Relaxed structures: Hf2CoNi3Si4

The amount of Bi in Hf2CoNi3Si4 was varied, by putting it in place of one Si atom (next to 2 Co, 2 Ni and 1 Si) in cells of 40, 20 and 10 atoms. In each cell the atoms and the lattice relaxed.

Hf2CoNi3Si4 (P-4m2), spin-polarized, relaxed in PBEsol (our DFT code):
{"group": "P-4m2", "cell": {"a": 3.701, "c": 9.618}, "sites": [["Co", "1c", 0.5, 0.5, 0.5], ["Hf", "2g", 0, 0.5, 0.2515], ["Ni", "1a", 0, 0, 0], ["Ni", "1b", 0.5, 0.5, 0], ["Ni", "1d", 0, 0, 0.5], ["Si", "2g", 0, 0.5, 0.6304], ["Si", "2g", 0, 0.5, 0.869]]}

Hf2CoNi3Si4 (P-4m2), spin-polarized, relaxed in rVV10 (VASP):
{"group": "P-4m2", "cell": {"a": 3.761, "c": 9.722}, "sites": [["Co", "1c", 0.5, 0.5, 0.5], ["Hf", "2g", 0, 0.5, 0.2518], ["Ni", "1a", 0, 0, 0], ["Ni", "1b", 0.5, 0.5, 0], ["Ni", "1d", 0, 0, 0.5], ["Si", "2g", 0, 0.5, 0.6311], ["Si", "2g", 0, 0.5, 0.8685]]}

Bi substituting for Si (next to 2 Co, 2 Ni and 1 Si) in Hf2CoNi3Si4 (P-4m2), 6.25% Bi, spin-polarized, relaxed in PBEsol (our DFT code):
40
Lattice="0 7.4781 0 -7.4804 0 0 3.7402 3.739 9.6929" pbc="T T T"
Si -5.61 7.478 0.995
Si -1.87 3.739 1.235
Si -5.61 3.739 1.275
Si -1.87 7.478 1.277
Hf -3.667 1.94 2.36
Hf -0.073 1.94 2.36
Hf -3.667 5.538 2.36
Hf -0.073 5.538 2.36
Si -5.61 3.739 3.581
Si -1.87 3.739 3.559
Bi -5.61 7.478 3.552
Si -1.87 7.478 3.586
Co -1.87 1.891 4.828
Ni -3.717 3.739 4.825
Ni -0.023 3.739 4.825
Co -1.87 5.587 4.828
Co 1.87 2.004 5.008
Co 1.87 5.474 5.008
Ni -3.609 7.478 5.013
Ni -0.131 7.478 5.013
Si -3.703 5.571 6.135
Si -0.037 5.571 6.135
Si -3.703 9.385 6.135
Si -0.037 9.385 6.135
Hf -1.87 3.739 7.277
Hf 1.87 3.739 7.268
Hf -1.87 7.478 7.282
Hf 1.87 7.478 7.295
Si -3.743 5.612 8.435
Si 0.002 5.612 8.435
Si -3.743 9.344 8.435
Si 0.002 9.344 8.435
Ni 0.056 3.739 9.659
Ni 3.684 3.739 9.659
Ni 1.87 5.611 9.683
Ni -1.87 5.664 9.656
Ni 0.003 7.478 9.689
Ni 3.738 7.478 9.689
Ni -1.87 9.292 9.656
Ni 1.87 9.345 9.683

Bi substituting for Si (next to 2 Co, 2 Ni and 1 Si) in Hf2CoNi3Si4 (P-4m2), 6.25% Bi, spin-polarized, relaxed in r2SCAN (our DFT code) (doubtful):
40
Lattice="0 7.5306 0 -7.5301 0 0 3.765 3.7653 9.6773" pbc="T T T"
Si -5.648 7.531 0.956
Si -1.883 3.765 1.228
Si -5.648 3.765 1.269
Si -1.883 7.531 1.269
Hf -3.682 1.966 2.362
Hf -0.083 1.966 2.362
Hf -3.682 5.564 2.362
Hf -0.083 5.564 2.362
Bi -5.648 7.531 3.525
Si -5.648 3.765 3.586
Si -1.883 3.765 3.567
Si -1.883 7.531 3.587
Co -1.883 1.896 4.822
Ni -3.748 3.765 4.825
Ni -0.017 3.765 4.825
Co -1.883 5.635 4.822
Co 1.883 2.001 5.001
Co 1.883 5.529 5.001
Ni -3.646 7.531 5.002
Ni -0.119 7.531 5.002
Si -3.725 5.611 6.124
Si -0.04 5.611 6.124
Si -3.725 9.45 6.124
Si -0.04 9.45 6.124
Hf 1.883 3.765 7.244
Hf -1.883 3.765 7.264
Hf -1.883 7.531 7.26
Hf 1.883 7.531 7.274
Si -3.767 5.651 8.432
Si 0.002 5.651 8.432
Si -3.767 9.41 8.432
Si 0.002 9.41 8.432
Ni 0.062 3.765 9.643
Ni 3.703 3.765 9.643
Ni -1.883 5.709 9.643
Ni -1.883 9.352 9.643
Ni 1.883 5.652 9.669
Ni 0.005 7.531 9.671
Ni 3.76 7.531 9.671
Ni 1.883 9.409 9.669

Bi substituting for Si (next to 2 Co, 2 Ni and 1 Si) in Hf2CoNi3Si4 (P-4m2), 12.5% Bi, spin-polarized, relaxed in PBEsol (our DFT code):
20
Lattice="-3.7637 3.7658 0 -3.7637 -3.7658 0 3.7637 0 9.8376" pbc="T T T"
Si -5.646 0 1.001
Si -1.882 0 1.298
Hf -3.764 -1.883 2.244
Hf -3.764 1.883 2.244
Bi -5.646 0 3.592
Si -1.882 0 3.639
Co -1.882 -1.778 5.082
Ni -3.663 0 5.092
Ni -0.101 0 5.092
Co -1.882 1.778 5.082
Si 0 -1.883 6.275
Si 0 1.883 6.275
Hf -1.882 0 7.413
Hf 1.882 0 7.401
Si 0 -1.883 8.573
Si 0 1.883 8.573
Ni 1.882 -1.833 9.79
Ni 0.051 0 9.798
Ni 3.713 0 9.798
Ni 1.882 1.833 9.79

Bi substituting for Si (next to 2 Co, 2 Ni and 1 Si) in Hf2CoNi3Si4 (P-4m2), 12.5% Bi, spin-polarized, relaxed in r2SCAN (our DFT code):
20
Lattice="-3.791 3.7906 0 -3.791 -3.7906 0 3.791 0 9.8261" pbc="T T T"
Si -5.686 0 0.984
Si -1.895 0 1.289
Hf -3.791 -1.895 2.229
Hf -3.791 1.895 2.229
Bi -5.686 0 3.591
Si -1.895 0 3.641
Co -1.895 -1.789 5.084
Ni -3.689 0 5.088
Ni -0.102 0 5.088
Co -1.895 1.789 5.084
Si 0 -1.895 6.269
Si 0 1.895 6.269
Hf -1.895 0 7.393
Hf 1.895 0 7.391
Si 0 -1.895 8.574
Si 0 1.895 8.574
Ni 1.895 -1.845 9.781
Ni 0.051 0 9.787
Ni 3.74 0 9.787
Ni 1.895 1.845 9.781

Bi substituting for Si (next to 2 Co, 2 Ni and 1 Si) in Hf2CoNi3Si4 (P-4m2), 25% Bi, spin-polarized, relaxed in PBEsol (our DFT code):
10
Lattice="3.7393 0 0 0 3.7334 0 0 0 10.6326" pbc="T T T"
Si 1.87 0 1.123
Hf 0 1.867 2.012
Bi 1.87 0 3.89
Ni 0 0 5.787
Co 1.87 1.867 5.791
Si 0 1.867 6.952
Hf 1.87 0 8.043
Si 0 1.867 9.239
Ni 0 0 10.501
Ni 1.87 1.867 10.458

Bi substituting for Si (next to 2 Co, 2 Ni and 1 Si) in Hf2CoNi3Si4 (P-4m2), 25% Bi, spin-polarized, relaxed in rVV10 (VASP):
10
Lattice="3.7861 0 0 0 3.7679 0 0 0 11.1229" pbc="T T T"
Si 1.893 0 1.14
Hf 0 1.884 1.945
Bi 1.893 0 4.093
Ni 0 0 6.153
Co 1.893 1.884 6.174
Si 0 1.884 7.339
Hf 1.893 0 8.445
Si 0 1.884 9.636
Ni 0 0 10.934
Ni 1.893 1.884 10.878

Bi substituting for Si (next to 2 Co, 2 Ni and 1 Si) in Hf2CoNi3Si4 (P-4m2), 25% Bi, spin-polarized, relaxed in r2SCAN (our DFT code) (doubtful):
10
Lattice="3.7862 0 0 0 3.7885 0 0 0 10.4985" pbc="T T T"
Si 1.893 0 1.085
Hf 0 1.894 1.994
Bi 1.893 0 3.833
Ni 0 0 5.714
Co 1.893 1.894 5.695
Si 0 1.894 6.852
Hf 1.893 0 7.939
Si 0 1.894 9.148
Ni 0 0 10.373
Ni 1.893 1.894 10.358
